Relaxed structures: Mg3Zn3Se4Te2

In Mg3Zn3Se4Te2, every Mg atom was replaced by Be, Sn, Hg or Pb. Each began in the structure of Mg3Zn3Se4Te2, and the atoms and the lattice relaxed within its symmetry.

Mg3Zn3Se4Te2 (P3m1), relaxed in r2SCAN (VASP):
{"group": "P3m1", "cell": {"a": 4.217, "c": 20.648}, "sites": [["Mg", "1a", 0, 0, 0.5095], ["Mg", "1b", "1/3", "2/3", 0.1692], ["Mg", "1b", "1/3", "2/3", 0.6748], ["Se", "1a", 0, 0, 0.8683], ["Se", "1b", "1/3", "2/3", 0.5499], ["Se", "1c", "2/3", "1/3", 0.2084], ["Se", "1c", "2/3", "1/3", 0.7143], ["Te", "1a", 0, 0, 0.3738], ["Te", "1b", "1/3", "2/3", 0.0334], ["Zn", "1a", 0, 0, 0.9872], ["Zn", "1c", "2/3", "1/3", 0.3275], ["Zn", "1c", "2/3", "1/3", 0.8338]]}

Mg3Zn3Se4Te2 (P3m1), relaxed in PBEsol (VASP):
{"group": "P3m1", "cell": {"a": 4.202, "c": 20.593}, "sites": [["Mg", "1a", 0, 0, 0.5088], ["Mg", "1b", "1/3", "2/3", 0.1687], ["Mg", "1b", "1/3", "2/3", 0.6751], ["Se", "1a", 0, 0, 0.8685], ["Se", "1b", "1/3", "2/3", 0.5499], ["Se", "1c", "2/3", "1/3", 0.2086], ["Se", "1c", "2/3", "1/3", 0.7153], ["Te", "1a", 0, 0, 0.3731], ["Te", "1b", "1/3", "2/3", 0.0329], ["Zn", "1a", 0, 0, 0.9872], ["Zn", "1c", "2/3", "1/3", 0.3273], ["Zn", "1c", "2/3", "1/3", 0.8345]]}

Mg3Zn3Se4Te2 (P3m1), relaxed in AM05 (SIESTA):
{"group": "P3m1", "cell": {"a": 4.255, "c": 20.749}, "sites": [["Mg", "1a", 0, 0, 0.5089], ["Mg", "1b", "1/3", "2/3", 0.1689], ["Mg", "1b", "1/3", "2/3", 0.6754], ["Se", "1a", 0, 0, 0.8681], ["Se", "1b", "1/3", "2/3", 0.5499], ["Se", "1c", "2/3", "1/3", 0.2082], ["Se", "1c", "2/3", "1/3", 0.715], ["Te", "1a", 0, 0, 0.3732], ["Te", "1b", "1/3", "2/3", 0.033], ["Zn", "1a", 0, 0, 0.9872], ["Zn", "1c", "2/3", "1/3", 0.3274], ["Zn", "1c", "2/3", "1/3", 0.8347]]}

Be3Zn3Se4Te2 (P3m1), relaxed in r2SCAN (VASP):
{"group": "P3m1", "cell": {"a": 3.946, "c": 19.481}, "sites": [["Be", "1a", 0, 0, 0.5142], ["Be", "1b", "1/3", "2/3", 0.1736], ["Be", "1b", "1/3", "2/3", 0.6624], ["Se", "1a", 0, 0, 0.8667], ["Se", "1b", "1/3", "2/3", 0.5479], ["Se", "1c", "2/3", "1/3", 0.2066], ["Se", "1c", "2/3", "1/3", 0.6964], ["Te", "1a", 0, 0, 0.3892], ["Te", "1b", "1/3", "2/3", 0.0485], ["Zn", "1a", 0, 0, 0.9909], ["Zn", "1c", "2/3", "1/3", 0.3314], ["Zn", "1c", "2/3", "1/3", 0.8222]]}

Be3Zn3Se4Te2 (P3m1), relaxed in PBEsol (VASP):
{"group": "P3m1", "cell": {"a": 3.92, "c": 19.37}, "sites": [["Be", "1a", 0, 0, 0.5145], ["Be", "1b", "1/3", "2/3", 0.1741], ["Be", "1b", "1/3", "2/3", 0.6625], ["Se", "1a", 0, 0, 0.8665], ["Se", "1b", "1/3", "2/3", 0.5477], ["Se", "1c", "2/3", "1/3", 0.2064], ["Se", "1c", "2/3", "1/3", 0.6958], ["Te", "1a", 0, 0, 0.3898], ["Te", "1b", "1/3", "2/3", 0.0491], ["Zn", "1a", 0, 0, 0.9907], ["Zn", "1c", "2/3", "1/3", 0.3313], ["Zn", "1c", "2/3", "1/3", 0.8217]]}

Sn3Zn3Se4Te2 (P3m1), unstable to distortion according to a learned potential, relaxed in r2SCAN (VASP):
{"group": "P3m1", "cell": {"a": 4.126, "c": 26.037}, "sites": [["Se", "1a", 0, 0, 0.8752], ["Se", "1b", "1/3", "2/3", 0.5574], ["Se", "1c", "2/3", "1/3", 0.2135], ["Se", "1c", "2/3", "1/3", 0.7521], ["Sn", "1a", 0, 0, 0.501], ["Sn", "1b", "1/3", "2/3", 0.1569], ["Sn", "1b", "1/3", "2/3", 0.6955], ["Te", "1a", 0, 0, 0.3491], ["Te", "1b", "1/3", "2/3", 0.011], ["Zn", "1a", 0, 0, 0.9732], ["Zn", "1c", "2/3", "1/3", 0.3134], ["Zn", "1c", "2/3", "1/3", 0.8517]]}

Sn3Zn3Se4Te2 (P3m1), unstable to distortion according to a learned potential, relaxed in PBEsol (VASP):
{"group": "P3m1", "cell": {"a": 4.128, "c": 24.887}, "sites": [["Se", "1a", 0, 0, 0.8735], ["Se", "1b", "1/3", "2/3", 0.5579], ["Se", "1c", "2/3", "1/3", 0.2171], ["Se", "1c", "2/3", "1/3", 0.7463], ["Sn", "1a", 0, 0, 0.4984], ["Sn", "1b", "1/3", "2/3", 0.158], ["Sn", "1b", "1/3", "2/3", 0.6871], ["Te", "1a", 0, 0, 0.3562], ["Te", "1b", "1/3", "2/3", 0.014], ["Zn", "1a", 0, 0, 0.9741], ["Zn", "1c", "2/3", "1/3", 0.319], ["Zn", "1c", "2/3", "1/3", 0.8484]]}

Hg3Zn3Se4Te2 (P3m1), relaxed in r2SCAN (VASP):
{"group": "P3m1", "cell": {"a": 4.294, "c": 21.049}, "sites": [["Hg", "1a", 0, 0, 0.5026], ["Hg", "1b", "1/3", "2/3", 0.1633], ["Hg", "1b", "1/3", "2/3", 0.6764], ["Se", "1a", 0, 0, 0.8709], ["Se", "1b", "1/3", "2/3", 0.5506], ["Se", "1c", "2/3", "1/3", 0.2113], ["Se", "1c", "2/3", "1/3", 0.7226], ["Te", "1a", 0, 0, 0.3694], ["Te", "1b", "1/3", "2/3", 0.0302], ["Zn", "1a", 0, 0, 0.9872], ["Zn", "1c", "2/3", "1/3", 0.3271], ["Zn", "1c", "2/3", "1/3", 0.8384]]}

Hg3Zn3Se4Te2 (P3m1), relaxed in PBEsol (VASP):
{"group": "P3m1", "cell": {"a": 4.267, "c": 20.896}, "sites": [["Hg", "1a", 0, 0, 0.5029], ["Hg", "1b", "1/3", "2/3", 0.1635], ["Hg", "1b", "1/3", "2/3", 0.6765], ["Se", "1a", 0, 0, 0.8708], ["Se", "1b", "1/3", "2/3", 0.5503], ["Se", "1c", "2/3", "1/3", 0.2107], ["Se", "1c", "2/3", "1/3", 0.7223], ["Te", "1a", 0, 0, 0.3694], ["Te", "1b", "1/3", "2/3", 0.0304], ["Zn", "1a", 0, 0, 0.9876], ["Zn", "1c", "2/3", "1/3", 0.3268], ["Zn", "1c", "2/3", "1/3", 0.8388]]}

Pb3Zn3Se4Te2 (P3m1), unstable to distortion according to a learned potential, relaxed in r2SCAN (VASP):
{"group": "P3m1", "cell": {"a": 4.262, "c": 24.631}, "sites": [["Pb", "1a", 0, 0, 0.4961], ["Pb", "1b", "1/3", "2/3", 0.1565], ["Pb", "1b", "1/3", "2/3", 0.6877], ["Se", "1a", 0, 0, 0.8742], ["Se", "1b", "1/3", "2/3", 0.5566], ["Se", "1c", "2/3", "1/3", 0.2161], ["Se", "1c", "2/3", "1/3", 0.7474], ["Te", "1a", 0, 0, 0.3542], ["Te", "1b", "1/3", "2/3", 0.0134], ["Zn", "1a", 0, 0, 0.9774], ["Zn", "1c", "2/3", "1/3", 0.3192], ["Zn", "1c", "2/3", "1/3", 0.8512]]}

Pb3Zn3Se4Te2 (P3m1), unstable to distortion according to a learned potential, relaxed in PBEsol (VASP):
{"group": "P3m1", "cell": {"a": 4.238, "c": 24.265}, "sites": [["Pb", "1a", 0, 0, 0.4956], ["Pb", "1b", "1/3", "2/3", 0.1559], ["Pb", "1b", "1/3", "2/3", 0.6863], ["Se", "1a", 0, 0, 0.8744], ["Se", "1b", "1/3", "2/3", 0.557], ["Se", "1c", "2/3", "1/3", 0.2162], ["Se", "1c", "2/3", "1/3", 0.7469], ["Te", "1a", 0, 0, 0.3552], ["Te", "1b", "1/3", "2/3", 0.0145], ["Zn", "1a", 0, 0, 0.9778], ["Zn", "1c", "2/3", "1/3", 0.3193], ["Zn", "1c", "2/3", "1/3", 0.851]]}

Pb3Zn3Se4Te2 (P3m1), unstable to distortion according to a learned potential, relaxed in AM05 (SIESTA):
{"group": "P3m1", "cell": {"a": 4.32, "c": 24.294}, "sites": [["Pb", "1a", 0, 0, 0.4957], ["Pb", "1b", "1/3", "2/3", 0.1557], ["Pb", "1b", "1/3", "2/3", 0.6867], ["Se", "1a", 0, 0, 0.8742], ["Se", "1b", "1/3", "2/3", 0.5565], ["Se", "1c", "2/3", "1/3", 0.2151], ["Se", "1c", "2/3", "1/3", 0.7464], ["Te", "1a", 0, 0, 0.3553], ["Te", "1b", "1/3", "2/3", 0.0148], ["Zn", "1a", 0, 0, 0.9781], ["Zn", "1c", "2/3", "1/3", 0.3194], ["Zn", "1c", "2/3", "1/3", 0.852]]}
